Relaxed structures: Ti3MoCu3

Hydrostatic pressure was applied to Ti3MoCu3. The atoms and the lattice relaxed at each pressure.

Ti3MoCu3 (R3m), at 1.5 GPa, relaxed in r2SCAN (VASP):
{"group": "R3m", "cell": {"a": 2.769, "c": 46.005}, "sites": [["Cu", "3a", 0, 0, 0.0062], ["Cu", "3a", 0, 0, 0.4231], ["Cu", "3a", 0, 0, 0.7146], ["Mo", "3a", 0, 0, 0.5731], ["Ti", "3a", 0, 0, 0.1366], ["Ti", "3a", 0, 0, 0.293], ["Ti", "3a", 0, 0, 0.8533]]}

Ti3MoCu3 (R3m), at 1.5 GPa, relaxed in PBEsol (VASP):
{"group": "R3m", "cell": {"a": 2.723, "c": 46.163}, "sites": [["Cu", "3a", 0, 0, 0.2854], ["Cu", "3a", 0, 0, 0.5767], ["Cu", "3a", 0, 0, 0.9941], ["Mo", "3a", 0, 0, 0.4269], ["Ti", "3a", 0, 0, 0.1463], ["Ti", "3a", 0, 0, 0.7073], ["Ti", "3a", 0, 0, 0.8633]]}

Ti3MoCu3 (R3m), at 3 GPa, relaxed in r2SCAN (VASP):
{"group": "R3m", "cell": {"a": 2.758, "c": 45.906}, "sites": [["Cu", "3a", 0, 0, 0.0062], ["Cu", "3a", 0, 0, 0.4231], ["Cu", "3a", 0, 0, 0.7146], ["Mo", "3a", 0, 0, 0.5731], ["Ti", "3a", 0, 0, 0.1366], ["Ti", "3a", 0, 0, 0.2931], ["Ti", "3a", 0, 0, 0.8533]]}

Ti3MoCu3 (R3m), at 3 GPa, relaxed in PBEsol (VASP):
{"group": "R3m", "cell": {"a": 2.712, "c": 46.081}, "sites": [["Cu", "3a", 0, 0, 0.2855], ["Cu", "3a", 0, 0, 0.5768], ["Cu", "3a", 0, 0, 0.9941], ["Mo", "3a", 0, 0, 0.4268], ["Ti", "3a", 0, 0, 0.1463], ["Ti", "3a", 0, 0, 0.7072], ["Ti", "3a", 0, 0, 0.8634]]}

Ti3MoCu3 (R3m), at 4.5 GPa, relaxed in r2SCAN (VASP):
{"group": "R3m", "cell": {"a": 2.747, "c": 45.811}, "sites": [["Cu", "3a", 0, 0, 0.2854], ["Cu", "3a", 0, 0, 0.5769], ["Cu", "3a", 0, 0, 0.9937], ["Mo", "3a", 0, 0, 0.4269], ["Ti", "3a", 0, 0, 0.1467], ["Ti", "3a", 0, 0, 0.7069], ["Ti", "3a", 0, 0, 0.8635]]}

Ti3MoCu3 (R3m), at 4.5 GPa, relaxed in PBEsol (VASP):
{"group": "R3m", "cell": {"a": 2.701, "c": 46.01}, "sites": [["Cu", "3a", 0, 0, 0.006], ["Cu", "3a", 0, 0, 0.4232], ["Cu", "3a", 0, 0, 0.7145], ["Mo", "3a", 0, 0, 0.5732], ["Ti", "3a", 0, 0, 0.1365], ["Ti", "3a", 0, 0, 0.2928], ["Ti", "3a", 0, 0, 0.8538]]}
